MgCd3Zn2Se6 (P1)

This crystal was derived from Mg2ZnSe3 (Cc) by replacing 75% of the Mg by Cd in an ordered pattern.

How was it computed?
The geometry is from r2SCAN (our DFT code, 500 eV cutoff). Single-point runs followed with the hybrid HSE06 (VASP). Values from PBEsol (our DFT code) follow a separate relaxation.

Computing times, on virtual CPUs of a shared AMD EPYC server
Method | k-points | One run
r2SCAN (our DFT code) | 4×4×4 | 4 min on 1 CPU
PBEsol (our DFT code) | 4×4×4 | 2.6 min on 1 CPU
r2SCAN+rVV10 (our DFT code) | 4×4×4 | 1.7 min on 2 CPUs
HSE06 (VASP) | 2×2×2 | not given
DD-RSH-CAM (VASP) | 2×2×2 | not given
One run is the wall time to compute the 12-atom cell from scratch, at fixed geometry with those k-points, plus any analysis of its bands, orbitals and charges, which differs between methods. One run of DD-RSH-CAM (VASP) leaves out the run for its permittivity.

What does the calculation predict?
Property | Method and value
Band gap (eV) | r2SCAN gives 1.57, HSE06 gives 2.07, PBEsol gives 0.98
Formation energy (eV/atom) | r2SCAN gives −0.900, PBEsol gives −0.703
Volume per atom (Å³) | r2SCAN gives 26.23, PBEsol gives 25.73
Mean static permittivity | r2SCAN gives 9.3
Bulk modulus (GPa) | PBEsol gives 55
Harmonic-mean electron mass (m_e) | r2SCAN gives 0.127

In r2SCAN the gap is direct; the valence edge is mainly Se p; the conduction edge is mainly Cd s and Se s. VdW-DF2 in the program VASP disagrees on the volume per atom, giving 29.15 Å³.

What is known of its stability?
At 0 K, r2SCAN finds no imaginary vibration at the zone centre.

Where are the atoms?
The crystal is triclinic (P1). Its primitive cell in fractional coordinates:
a, b, c = 7.29, 7.29, 7.252 Å; α, β, γ = 99.44°, 99.44°, 120.15°
Mg 0.9178 0.0861 0.9997
Cd 0.084 0.9179 0.499
Cd 0.7454 0.2524 0.4992
Cd 0.2556 0.7467 0.0024
Zn 0.5822 0.4227 0.0024
Zn 0.4227 0.5818 0.5006
Se 0.941 0.7805 0.113
Se 0.7752 0.9443 0.625
Se 0.1432 0.6218 0.6163
Se 0.6292 0.1431 0.1136
Se 0.306 0.4524 0.1387
Se 0.4608 0.3131 0.6408